Relaxed structures: TaTiC2

Films of TaTiC2 with (110) faces were cut to different thicknesses. Each has the bulk's composition, and bare surfaces. Indices refer to the conventional cell of the ordered crystal (P4/mmm). On the cubic axes of the simpler crystal in which Ti and Ta aren't told apart, (110) is of the type {100}. The in-plane lattice was held at the bulk's, and all atoms relaxed.

The (110) surface of TaTiC2 (P4/mmm), 10.9 Å film, relaxed in PBEsol (Quantum ESPRESSO):
20
Lattice="4.3681 0 0 0 4.3765 0 0 0 21.7596" pbc="T T F"
C 0 0 6.481
C 2.184 2.188 6.466
Ta 2.184 0 6.615
Ti 0 2.188 6.618
Ti 0 0 8.745
C 2.184 0 8.662
C 0 2.188 8.674
Ta 2.184 2.188 8.731
C 0 0 10.88
Ta 2.184 0 10.88
Ti 0 2.188 10.88
C 2.184 2.188 10.88
Ti 0 0 13.014
Ta 2.184 2.188 13.029
C 2.184 0 13.097
C 0 2.188 13.086
Ta 2.184 0 15.145
Ti 0 2.188 15.142
C 0 0 15.279
C 2.184 2.188 15.294
